Relaxed structures: MgBeZn2Te4

In MgBeZn2Te4, every Zn atom was replaced by Cd or Hg. Each began in the structure of MgBeZn2Te4, and the atoms and the lattice relaxed within its symmetry.

MgBeZn2Te4 (P3m1), relaxed in AM05 (Quantum ESPRESSO):
{"group": "P3m1", "cell": {"a": 4.264, "c": 14.221}, "sites": [["Be", "1a", 0, 0, 0.2578], ["Mg", "1c", "2/3", "1/3", 0.0092], ["Te", "1a", 0, 0, 0.4301], ["Te", "1a", 0, 0, 0.9283], ["Te", "1c", "2/3", "1/3", 0.2065], ["Te", "1c", "2/3", "1/3", 0.6798], ["Zn", "1a", 0, 0, 0.7436], ["Zn", "1c", "2/3", "1/3", 0.4948]]}

MgBeZn2Te4 (P3m1), relaxed in r2SCAN0 (VASP):
{"group": "P3m1", "cell": {"a": 4.267, "c": 14.216}, "sites": [["Be", "1a", 0, 0, 0.2574], ["Mg", "1c", "2/3", "1/3", 0.0086], ["Te", "1a", 0, 0, 0.4296], ["Te", "1a", 0, 0, 0.9297], ["Te", "1c", "2/3", "1/3", 0.2048], ["Te", "1c", "2/3", "1/3", 0.6803], ["Zn", "1a", 0, 0, 0.7447], ["Zn", "1c", "2/3", "1/3", 0.4949]]}

MgBeCd2Te4 (P3m1), relaxed in AM05 (Quantum ESPRESSO):
{"group": "P3m1", "cell": {"a": 4.434, "c": 14.763}, "sites": [["Be", "1a", 0, 0, 0.2503], ["Cd", "1a", 0, 0, 0.7537], ["Cd", "1c", "2/3", "1/3", 0.4899], ["Mg", "1c", "2/3", "1/3", 0.0135], ["Te", "1a", 0, 0, 0.4157], ["Te", "1a", 0, 0, 0.9435], ["Te", "1c", "2/3", "1/3", 0.2037], ["Te", "1c", "2/3", "1/3", 0.6796]]}

MgBeCd2Te4 (P3m1), relaxed in r2SCAN (VASP):
{"group": "P3m1", "cell": {"a": 4.447, "c": 14.82}, "sites": [["Be", "1a", 0, 0, 0.2504], ["Cd", "1a", 0, 0, 0.7547], ["Cd", "1c", "2/3", "1/3", 0.49], ["Mg", "1c", "2/3", "1/3", 0.0131], ["Te", "1a", 0, 0, 0.4153], ["Te", "1a", 0, 0, 0.9446], ["Te", "1c", "2/3", "1/3", 0.2022], ["Te", "1c", "2/3", "1/3", 0.6798]]}

MgBeCd2Te4 (P3m1), relaxed in r2SCAN0 (VASP):
{"group": "P3m1", "cell": {"a": 4.425, "c": 14.741}, "sites": [["Be", "1a", 0, 0, 0.2503], ["Cd", "1a", 0, 0, 0.7545], ["Cd", "1c", "2/3", "1/3", 0.4901], ["Mg", "1c", "2/3", "1/3", 0.0131], ["Te", "1a", 0, 0, 0.4155], ["Te", "1a", 0, 0, 0.9444], ["Te", "1c", "2/3", "1/3", 0.2022], ["Te", "1c", "2/3", "1/3", 0.6799]]}

MgBeCd2Te4 (P3m1), relaxed in HSE06 (VASP):
{"group": "P3m1", "cell": {"a": 4.439, "c": 14.816}, "sites": [["Be", "1a", 0, 0, 0.2502], ["Cd", "1a", 0, 0, 0.7547], ["Cd", "1c", "2/3", "1/3", 0.4897], ["Mg", "1c", "2/3", "1/3", 0.0137], ["Te", "1a", 0, 0, 0.4146], ["Te", "1a", 0, 0, 0.9447], ["Te", "1c", "2/3", "1/3", 0.2028], ["Te", "1c", "2/3", "1/3", 0.6796]]}

MgBeHg2Te4 (P3m1), relaxed in AM05 (Quantum ESPRESSO):
{"group": "P3m1", "cell": {"a": 4.451, "c": 14.754}, "sites": [["Be", "1a", 0, 0, 0.2496], ["Hg", "1a", 0, 0, 0.7542], ["Hg", "1c", "2/3", "1/3", 0.49], ["Mg", "1c", "2/3", "1/3", 0.0132], ["Te", "1a", 0, 0, 0.415], ["Te", "1a", 0, 0, 0.9445], ["Te", "1c", "2/3", "1/3", 0.2037], ["Te", "1c", "2/3", "1/3", 0.6798]]}

MgBeHg2Te4 (P3m1), relaxed in r2SCAN (VASP):
{"group": "P3m1", "cell": {"a": 4.459, "c": 14.81}, "sites": [["Be", "1a", 0, 0, 0.2497], ["Hg", "1a", 0, 0, 0.7551], ["Hg", "1c", "2/3", "1/3", 0.4905], ["Mg", "1c", "2/3", "1/3", 0.0126], ["Te", "1a", 0, 0, 0.4147], ["Te", "1a", 0, 0, 0.9453], ["Te", "1c", "2/3", "1/3", 0.2021], ["Te", "1c", "2/3", "1/3", 0.6799]]}

MgBeHg2Te4 (P3m1), relaxed in r2SCAN0 (VASP):
{"group": "P3m1", "cell": {"a": 4.432, "c": 14.687}, "sites": [["Be", "1a", 0, 0, 0.25], ["Hg", "1a", 0, 0, 0.7545], ["Hg", "1c", "2/3", "1/3", 0.4907], ["Mg", "1c", "2/3", "1/3", 0.0123], ["Te", "1a", 0, 0, 0.4158], ["Te", "1a", 0, 0, 0.9444], ["Te", "1c", "2/3", "1/3", 0.2022], ["Te", "1c", "2/3", "1/3", 0.6802]]}

MgBeHg2Te4 (P3m1), relaxed in HSE06 (VASP):
{"group": "P3m1", "cell": {"a": 4.45, "c": 14.778}, "sites": [["Be", "1a", 0, 0, 0.2499], ["Hg", "1a", 0, 0, 0.7548], ["Hg", "1c", "2/3", "1/3", 0.4902], ["Mg", "1c", "2/3", "1/3", 0.013], ["Te", "1a", 0, 0, 0.4148], ["Te", "1a", 0, 0, 0.9447], ["Te", "1c", "2/3", "1/3", 0.2027], ["Te", "1c", "2/3", "1/3", 0.6799]]}

MgBeCd2Te4 (P3m1), held on the lattice of MgBeZn2Te4, relaxed in PBEsol (VASP):
{"group": "P3m1", "cell": {"a": 4.249, "c": 14.192}, "sites": [["Be", "1a", 0, 0, 0.2461], ["Cd", "1a", 0, 0, 0.7563], ["Cd", "1c", "2/3", "1/3", 0.4906], ["Mg", "1c", "2/3", "1/3", 0.0157], ["Te", "1a", 0, 0, 0.4127], ["Te", "1a", 0, 0, 0.9451], ["Te", "1c", "2/3", "1/3", 0.2044], ["Te", "1c", "2/3", "1/3", 0.6791]]}

MgBeCd2Te4 (P3m1), held on the lattice of MgBeZn2Te4, relaxed in AM05 (Quantum ESPRESSO):
{"group": "P3m1", "cell": {"a": 4.264, "c": 14.221}, "sites": [["Be", "1a", 0, 0, 0.246], ["Cd", "1a", 0, 0, 0.7563], ["Cd", "1c", "2/3", "1/3", 0.4904], ["Mg", "1c", "2/3", "1/3", 0.0155], ["Te", "1a", 0, 0, 0.4127], ["Te", "1a", 0, 0, 0.9455], ["Te", "1c", "2/3", "1/3", 0.2043], ["Te", "1c", "2/3", "1/3", 0.6793]]}

MgBeCd2Te4 (P3m1), held on the lattice of MgBeZn2Te4, relaxed in r2SCAN (VASP):
{"group": "P3m1", "cell": {"a": 4.284, "c": 14.265}, "sites": [["Be", "1a", 0, 0, 0.2466], ["Cd", "1a", 0, 0, 0.7568], ["Cd", "1c", "2/3", "1/3", 0.4906], ["Mg", "1c", "2/3", "1/3", 0.0145], ["Te", "1a", 0, 0, 0.4129], ["Te", "1a", 0, 0, 0.9463], ["Te", "1c", "2/3", "1/3", 0.2027], ["Te", "1c", "2/3", "1/3", 0.6796]]}

MgBeCd2Te4 (P3m1), held on the lattice of MgBeZn2Te4, relaxed in r2SCAN0 (VASP):
{"group": "P3m1", "cell": {"a": 4.267, "c": 14.221}, "sites": [["Be", "1a", 0, 0, 0.2466], ["Cd", "1a", 0, 0, 0.7568], ["Cd", "1c", "2/3", "1/3", 0.4906], ["Mg", "1c", "2/3", "1/3", 0.0146], ["Te", "1a", 0, 0, 0.413], ["Te", "1a", 0, 0, 0.9461], ["Te", "1c", "2/3", "1/3", 0.2026], ["Te", "1c", "2/3", "1/3", 0.6797]]}

MgBeCd2Te4 (P3m1), held on the lattice of MgBeZn2Te4, relaxed in HSE06 (VASP):
{"group": "P3m1", "cell": {"a": 4.286, "c": 14.29}, "sites": [["Be", "1a", 0, 0, 0.2465], ["Cd", "1a", 0, 0, 0.7568], ["Cd", "1c", "2/3", "1/3", 0.4902], ["Mg", "1c", "2/3", "1/3", 0.0151], ["Te", "1a", 0, 0, 0.4124], ["Te", "1a", 0, 0, 0.9463], ["Te", "1c", "2/3", "1/3", 0.2032], ["Te", "1c", "2/3", "1/3", 0.6795]]}
